Relaxed structures: YAg2

Shear strain was applied to YAg2 between [110] and [001]. The strain is the decrease of the right angle between them, in hundredths of a radian. Only the atoms relaxed in the strained cells.

YAg2 (I4/mmm), +0.75% shear strain between [110] and [001], relaxed in PBE:
{"group": "C2/m", "cell": {"a": 5.304, "b": 5.304, "c": 5.319, "beta": 119.47}, "sites": [["Ag", "4i", 0.169, 0.5, 0.3395], ["Y", "2a", 0, 0, 0]]}

YAg2 (I4/mmm), +1.5% shear strain between [110] and [001], relaxed in PBE:
{"group": "C2/m", "cell": {"a": 5.304, "b": 5.304, "c": 5.302, "beta": 119.15}, "sites": [["Ag", "4i", 0.1681, 0.5, 0.3395], ["Y", "2a", 0, 0, 0]]}

YAg2 (I4/mmm), +2.25% shear strain between [110] and [001], relaxed in PBE:
{"group": "C2/m", "cell": {"a": 5.304, "b": 5.304, "c": 5.285, "beta": 118.82}, "sites": [["Ag", "4i", 0.1673, 0.5, 0.3394], ["Y", "2a", 0, 0, 0]]}
